Computed properties of MnNiSe2 (P-4m2)

MnNiSe2 was modelled from MnCoSe2 (P-4m2) by replacing Co by Ni.

How was it computed?
The geometry is from rVV10 (our DFT code, 420 eV cutoff) under symmetry constraints.

Computing times, on virtual CPUs of a shared AMD EPYC server
Method | k-points | One run
rVV10 (our DFT code) | 10×10×7 | 64 s on 1 CPU
r2SCAN+rVV10 (our DFT code) | 10×10×7 | 69 s on 1 CPU
SCAN+rVV10 (VASP) | 10×10×7 | not given
One run is the wall time to compute the 4-atom cell from scratch, at fixed geometry with those k-points, plus any analysis of its bands, orbitals and charges, which differs between methods.

The formation energy's elemental references include antiferromagnetic fcc Mn. The Fermi velocity is from interpolated bands, which at times puts it 10 to 20% too low. The density of states is a broadened average over interpolated bands, and can be 20% or more from the value at the Fermi level itself. The spins were started parallel, and another order may lie lower. The geometry comes from the rVV10 functional, which tends to make lattice constants too large, by up to about 3%.

Where are the atoms?
The crystal is tetragonal (P-4m2). Its primitive cell in extended XYZ format, in Å:
4
Lattice="3.6977 0 0 0 3.6977 0 0 0 5.5679" pbc="T T T"
Mn 1.849 1.849 0
Ni 0 0 0
Se 0 1.849 1.472
Se 1.849 0 4.096

What does the calculation predict?
Formation energy (eV/atom): rVV10 gives −0.261
Spin moment per atom (μB): rVV10 gives 0.15
Volume per atom (Å³): rVV10 gives 19.03
Bulk modulus (GPa): rVV10 gives 49
Density of states at E_F (states/eV per atom): rVV10 gives 0.67
Shear modulus (GPa): rVV10 gives 24
Highest phonon at Γ (cm⁻¹): rVV10 gives 307
Mean Fermi velocity (10⁵ m/s): rVV10 gives 2.5

It has no band gap in rVV10, and the states at the Fermi level are mainly Mn d and Se p. The hybrid HSEsol in our DFT code has no result, as its electronic state failed the program's own checks. The hybrid HSE06 in our DFT code has no result, as its electronic state failed the program's own checks.

What is known of its stability?
At 0 K, rVV10 finds no imaginary vibration at the zone centre.